Relaxed structures: MgCd2ZnO4

One point defect at a time was put into MgCd2ZnO4: Zn vacancy; Zn interstitial. The perfect cell has 32 atoms. Its lattice was held, and the atoms relaxed.

A neutral Zn vacancy in MgCd2ZnO4 (P3m1), 32-atom cell, spin-polarized, relaxed in PBEsol (VASP):
{"group": "P3m1", "cell": {"a": 6.792, "c": 11.213}, "sites": [["Cd", "1a", 0, 0, 0.0168], ["Cd", "1c", "2/3", "1/3", 0.7448], ["Cd", "3d", 0.0013, 0.5006, 0.0174], ["Cd", "3d", 0.1656, 0.3313, 0.7394], ["Mg", "1c", "2/3", "1/3", 0.2623], ["Mg", "3d", 0.167, 0.3341, 0.2625], ["O", "1a", 0, 0, 0.2142], ["O", "1a", 0, 0, 0.6704], ["O", "1c", "2/3", "1/3", 0.4398], ["O", "1c", "2/3", "1/3", 0.9376], ["O", "3d", 0.1669, 0.3338, 0.9351], ["O", "3d", 0.1875, 0.3749, 0.4355], ["O", "3d", 0.5011, 0.0022, 0.2128], ["O", "3d", 0.5011, 0.0023, 0.664], ["Zn", "3d", 0.0003, 0.5001, 0.4894]]}

A neutral Zn interstitial in MgCd2ZnO4 (P3m1), 32-atom cell, relaxed in PBEsol (VASP):
33
Lattice="6.7922 0 0 -3.3961 5.8822 0 0 0 11.2133" pbc="T T T"
Cd 5.181 1.103 0.068
Cd 3.44 4.008 0.065
O 3.348 0.026 0.246
Cd 1.55 1.237 0.334
Cd 0.106 3.746 0.341
O 3.377 3.971 2.28
O 5.126 1.061 2.371
O 1.642 1.067 2.513
O -0.005 3.92 2.517
Mg 3.393 0.058 2.676
Mg 6.759 0.028 2.837
Mg 5.049 2.991 2.841
Mg 1.724 3.016 2.91
O 3.367 0.042 4.801
O 1.689 2.996 4.844
O 5.014 2.998 4.795
O 3.354 5.873 4.79
Zn 1.587 1.051 5.198
Zn 5.132 1.06 5.17
Zn -0.046 3.88 5.201
Zn 3.354 3.958 5.408
Zn 3.366 0.043 7.01
O 1.684 0.97 7.206
O 5.006 0.982 7.163
O -0.069 4.004 7.212
O 3.291 3.922 7.334
Cd 6.678 0.038 8.113
Cd 5.014 2.904 8.103
Cd 1.572 2.926 8.181
Cd -0.944 5.386 9.425
O 0.105 0.099 10.325
O 1.756 3.03 10.345
O -1.605 3.093 10.316
